Relaxed structures: MgCdZn2O4

In MgCdZn2O4, one Zn atom in 8 (site 1 of 2) was replaced by Ni or Cu. All runs used one cell of 32 atoms, in which the atoms and the lattice relaxed.

Ni substituting for Zn (site 1 of 2) in MgCdZn2O4 (P3m1), 1 in 8, spin-polarized, relaxed in PBEsol (VASP):
{"group": "P3m1", "cell": {"a": 6.634, "c": 10.782}, "sites": [["Cd", "1b", "1/3", "2/3", 0.996], ["Cd", "3d", 0.3335, 0.1668, 0.9925], ["Mg", "1b", "1/3", "2/3", 0.5012], ["Mg", "3d", 0.3338, 0.1669, 0.5037], ["Ni", "1a", 0, 0, 0.7356], ["O", "1a", 0, 0, 0.0821], ["O", "1a", 0, 0, 0.5575], ["O", "1b", "1/3", "2/3", 0.3185], ["O", "1b", "1/3", "2/3", 0.79], ["O", "3d", 0.0008, 0.5004, 0.553], ["O", "3d", 0.329, 0.1645, 0.7857], ["O", "3d", 0.3324, 0.1662, 0.3206], ["O", "3d", 0.501, 0.0019, 0.0832], ["Zn", "1a", 0, 0, 0.263], ["Zn", "3d", 0.0015, 0.5008, 0.7352], ["Zn", "3d", 0.5004, 0.0009, 0.2641]]}

Cu substituting for Zn (site 1 of 2) in MgCdZn2O4 (P3m1), 1 in 8, spin-polarized, relaxed in PBEsol (VASP):
{"group": "P3m1", "cell": {"a": 6.64, "c": 10.768}, "sites": [["Cd", "1b", "1/3", "2/3", 0.9955], ["Cd", "3d", 0.3327, 0.1664, 0.9926], ["Cu", "1a", 0, 0, 0.7352], ["Mg", "1b", "1/3", "2/3", 0.5017], ["Mg", "3d", 0.3337, 0.1669, 0.5037], ["O", "1a", 0, 0, 0.0828], ["O", "1a", 0, 0, 0.5539], ["O", "1b", "1/3", "2/3", 0.3184], ["O", "1b", "1/3", "2/3", 0.7896], ["O", "3d", 0.0007, 0.5003, 0.5529], ["O", "3d", 0.3331, 0.1665, 0.3201], ["O", "3d", 0.3349, 0.1674, 0.7872], ["O", "3d", 0.5008, 0.0016, 0.0828], ["Zn", "1a", 0, 0, 0.2641], ["Zn", "3d", 0.0007, 0.5004, 0.7354], ["Zn", "3d", 0.5003, 0.0007, 0.264]]}
